Relaxed structures: K3SiF7

One point defect at a time was put into K3SiF7: F vacancy (3-fold site); K vacancy (6-fold site). The perfect cell has 44 atoms. Its lattice was held, and the atoms relaxed.

K3SiF7 (P4/mbm), relaxed in r2SCAN (VASP):
{"group": "P4/mbm", "cell": {"a": 7.61, "c": 5.521}, "sites": [["F", "2b", 0, 0, 0.5], ["F", "4g", 0.1574, 0.3426, 0], ["F", "8k", 0.1105, 0.6105, 0.2197], ["K", "2a", 0, 0, 0], ["K", "4h", 0.192, 0.308, 0.5], ["Si", "2d", 0, 0.5, 0]]}

K3SiF7 (P4/mbm), relaxed in PBEsol (GPAW):
{"group": "P4/mbm", "cell": {"a": 7.661, "c": 5.519}, "sites": [["F", "2b", 0, 0, 0.5], ["F", "4g", 0.1578, 0.3422, 0], ["F", "8k", 0.1106, 0.6106, 0.2218], ["K", "2a", 0, 0, 0], ["K", "4h", 0.1922, 0.3078, 0.5], ["Si", "2d", 0, 0.5, 0]]}

A neutral F vacancy (3-fold site) in K3SiF7 (P4/mbm), 44-atom cell, spin-polarized, relaxed in r2SCAN (VASP):
{"group": "Imm2", "cell": {"a": 10.762, "b": 11.041, "c": 10.762}, "sites": [["F", "2a", 0, 0, 0.148], ["F", "2b", 0, 0.5, 0.1586], ["F", "2b", 0, 0.5, 0.8437], ["F", "4c", 0.1572, 0, 0.5043], ["F", "4c", 0.1572, 0.5, 0.5008], ["F", "4d", 0, 0.1092, 0.616], ["F", "4d", 0, 0.1097, 0.3936], ["F", "4d", 0, 0.39, 0.6108], ["F", "4d", 0, 0.3902, 0.3897], ["F", "8e", 0.1105, 0.3903, 0.0012], ["F", "8e", 0.1122, 0.1119, 0.9916], ["F", "8e", 0.2482, 0.2481, 0.2498], ["K", "4c", 0.2449, 0.5, 0.2537], ["K", "4c", 0.2486, 0, 0.2501], ["K", "4d", 0, 0.2473, 0.1909], ["K", "4d", 0, 0.2529, 0.8091], ["K", "8e", 0.1918, 0.2496, 0.5009], ["Si", "2a", 0, 0, 0.5045], ["Si", "2a", 0, 0, 0.9897], ["Si", "2b", 0, 0.5, 0.0012], ["Si", "2b", 0, 0.5, 0.5005]]}

A neutral F vacancy (3-fold site) in K3SiF7 (P4/mbm), 44-atom cell, spin-polarized, relaxed in PBEsol (GPAW):
{"group": "Imm2", "cell": {"a": 10.835, "b": 11.037, "c": 10.835}, "sites": [["F", "2a", 0, 0, 0.1464], ["F", "2b", 0, 0.5, 0.1596], ["F", "2b", 0, 0.5, 0.8438], ["F", "4c", 0.1576, 0, 0.5051], ["F", "4c", 0.1577, 0.5, 0.5014], ["F", "4d", 0, 0.1103, 0.6167], ["F", "4d", 0, 0.1106, 0.394], ["F", "4d", 0, 0.389, 0.6116], ["F", "4d", 0, 0.3892, 0.3902], ["F", "8e", 0.1106, 0.3892, 0.0017], ["F", "8e", 0.1124, 0.113, 0.9886], ["F", "8e", 0.2474, 0.2471, 0.2493], ["K", "4c", 0.2448, 0.5, 0.2542], ["K", "4c", 0.2496, 0, 0.2511], ["K", "4d", 0, 0.247, 0.1913], ["K", "4d", 0, 0.2532, 0.8087], ["K", "8e", 0.192, 0.2495, 0.5013], ["Si", "2a", 0, 0, 0.5052], ["Si", "2a", 0, 0, 0.9879], ["Si", "2b", 0, 0.5, 0.0019], ["Si", "2b", 0, 0.5, 0.501]]}
